Relaxed structures: Pd3Au4Bi

In Pd3Au4Bi, one Pd atom in 15 (next to 8 Au and 4 Pd) was replaced by Ag or Pt. All runs used one cell of 40 atoms, in which the atoms and the lattice relaxed.

Pd3Au4Bi (I4/mmm), relaxed in r2SCAN:
{"group": "I4/mmm", "cell": {"a": 4.108, "c": 16.798}, "sites": [["Au", "8g", 0, 0.5, 0.1351], ["Bi", "2b", 0, 0, 0.5], ["Pd", "2a", 0, 0, 0], ["Pd", "4e", 0, 0, 0.2498]]}

Pd3Au4Bi (I4/mmm), relaxed in PBEsol:
{"group": "I4/mmm", "cell": {"a": 4.062, "c": 16.692}, "sites": [["Au", "8g", 0, 0.5, 0.1347], ["Bi", "2b", 0, 0, 0.5], ["Pd", "2a", 0, 0, 0], ["Pd", "4e", 0, 0, 0.2496]]}

Pd3Au4Bi (I4/mmm), relaxed in HSE06:
{"group": "I4/mmm", "cell": {"a": 4.111, "c": 16.754}, "sites": [["Au", "8g", 0, 0.5, 0.1347], ["Bi", "2b", 0, 0, 0.5], ["Pd", "2a", 0, 0, 0], ["Pd", "4e", 0, 0, 0.2499]]}

Ag substituting for Pd (next to 8 Au and 4 Pd) in Pd3Au4Bi (I4/mmm), 1 in 15, relaxed in r2SCAN:
{"group": "I4", "cell": {"a": 9.178, "c": 16.894}, "sites": [["Ag", "2a", 0, 0, 0.049], ["Au", "4b", 0, 0.5, 0.1644], ["Au", "4b", 0, 0.5, 0.4357], ["Au", "8c", 0.0986, 0.7996, 0.4355], ["Au", "8c", 0.099, 0.8001, 0.665], ["Au", "8c", 0.1012, 0.7989, 0.1659], ["Au", "8c", 0.1018, 0.7975, 0.934], ["Bi", "2a", 0, 0, 0.3012], ["Bi", "8c", 0.0988, 0.3003, 0.8011], ["Pd", "2a", 0, 0, 0.5505], ["Pd", "2a", 0, 0, 0.8006], ["Pd", "8c", 0.0996, 0.2991, 0.2974], ["Pd", "8c", 0.0997, 0.2996, 0.0504], ["Pd", "8c", 0.1011, 0.2997, 0.5501]]}

Ag substituting for Pd (next to 8 Au and 4 Pd) in Pd3Au4Bi (I4/mmm), 1 in 15, relaxed in PBEsol:
{"group": "I4", "cell": {"a": 9.075, "c": 16.769}, "sites": [["Ag", "2a", 0, 0, 0.0491], ["Au", "4b", 0, 0.5, 0.1649], ["Au", "4b", 0, 0.5, 0.4351], ["Au", "8c", 0.0988, 0.7996, 0.435], ["Au", "8c", 0.0991, 0.8001, 0.6654], ["Au", "8c", 0.1011, 0.7991, 0.1662], ["Au", "8c", 0.1014, 0.798, 0.9338], ["Bi", "2a", 0, 0, 0.301], ["Bi", "8c", 0.0991, 0.3002, 0.8008], ["Pd", "2a", 0, 0, 0.5506], ["Pd", "2a", 0, 0, 0.8003], ["Pd", "8c", 0.0996, 0.2992, 0.298], ["Pd", "8c", 0.0999, 0.3001, 0.0507], ["Pd", "8c", 0.101, 0.2998, 0.5498]]}

Ag substituting for Pd (next to 8 Au and 4 Pd) in Pd3Au4Bi (I4/mmm), 1 in 15, relaxed in HSE06:
{"group": "I4", "cell": {"a": 9.171, "c": 16.896}, "sites": [["Ag", "2a", 0, 0, 0.449], ["Au", "4b", 0, 0.5, 0.0649], ["Au", "4b", 0, 0.5, 0.3351], ["Au", "8c", 0.0987, 0.7995, 0.835], ["Au", "8c", 0.0992, 0.8, 0.0654], ["Au", "8c", 0.1012, 0.7988, 0.5666], ["Au", "8c", 0.1019, 0.7975, 0.3333], ["Bi", "2a", 0, 0, 0.7013], ["Bi", "8c", 0.0985, 0.3004, 0.2008], ["Pd", "2a", 0, 0, 0.2005], ["Pd", "2a", 0, 0, 0.9503], ["Pd", "8c", 0.0996, 0.2994, 0.4503], ["Pd", "8c", 0.0997, 0.2987, 0.6981], ["Pd", "8c", 0.1009, 0.2998, 0.9502]]}

Pt substituting for Pd (next to 8 Au and 4 Pd) in Pd3Au4Bi (I4/mmm), 1 in 15, relaxed in r2SCAN:
{"group": "I4", "cell": {"a": 9.183, "c": 16.814}, "sites": [["Au", "4b", 0, 0.5, 0.1646], ["Au", "4b", 0, 0.5, 0.4352], ["Au", "8c", 0.0998, 0.7996, 0.1654], ["Au", "8c", 0.1, 0.7999, 0.9346], ["Au", "8c", 0.1004, 0.7999, 0.6647], ["Au", "8c", 0.1005, 0.7999, 0.4352], ["Bi", "2a", 0, 0, 0.301], ["Bi", "8c", 0.0998, 0.3005, 0.7993], ["Pd", "2a", 0, 0, 0.5502], ["Pd", "2a", 0, 0, 0.7989], ["Pd", "8c", 0.0989, 0.3, 0.5497], ["Pd", "8c", 0.0997, 0.2988, 0.0502], ["Pd", "8c", 0.1008, 0.2993, 0.301], ["Pt", "2a", 0, 0, 0.0498]]}

Pt substituting for Pd (next to 8 Au and 4 Pd) in Pd3Au4Bi (I4/mmm), 1 in 15, relaxed in PBEsol:
{"group": "I4", "cell": {"a": 9.075, "c": 16.726}, "sites": [["Au", "4b", 0, 0.5, 0.165], ["Au", "4b", 0, 0.5, 0.4348], ["Au", "8c", 0.0998, 0.7996, 0.1657], ["Au", "8c", 0.1001, 0.7998, 0.9342], ["Au", "8c", 0.1003, 0.7999, 0.4348], ["Au", "8c", 0.1003, 0.7999, 0.6651], ["Bi", "2a", 0, 0, 0.3005], ["Bi", "8c", 0.1, 0.3004, 0.7995], ["Pd", "2a", 0, 0, 0.5504], ["Pd", "2a", 0, 0, 0.7992], ["Pd", "8c", 0.0992, 0.2999, 0.5495], ["Pd", "8c", 0.0998, 0.299, 0.0503], ["Pd", "8c", 0.1006, 0.2998, 0.3009], ["Pt", "2a", 0, 0, 0.0495]]}

Pt substituting for Pd (next to 8 Au and 4 Pd) in Pd3Au4Bi (I4/mmm), 1 in 15, relaxed in HSE06:
{"group": "I4", "cell": {"a": 9.192, "c": 16.76}, "sites": [["Au", "4b", 0, 0.5, 0.1651], ["Au", "4b", 0, 0.5, 0.4347], ["Au", "8c", 0.0997, 0.7998, 0.1656], ["Au", "8c", 0.0998, 0.8001, 0.9345], ["Au", "8c", 0.1003, 0.8, 0.6652], ["Au", "8c", 0.1005, 0.7999, 0.4348], ["Bi", "2a", 0, 0, 0.3008], ["Bi", "8c", 0.1, 0.3004, 0.7994], ["Pd", "2a", 0, 0, 0.55], ["Pd", "2a", 0, 0, 0.7992], ["Pd", "8c", 0.099, 0.3, 0.5498], ["Pd", "8c", 0.0998, 0.2989, 0.05], ["Pd", "8c", 0.1007, 0.2996, 0.3008], ["Pt", "2a", 0, 0, 0.0501]]}
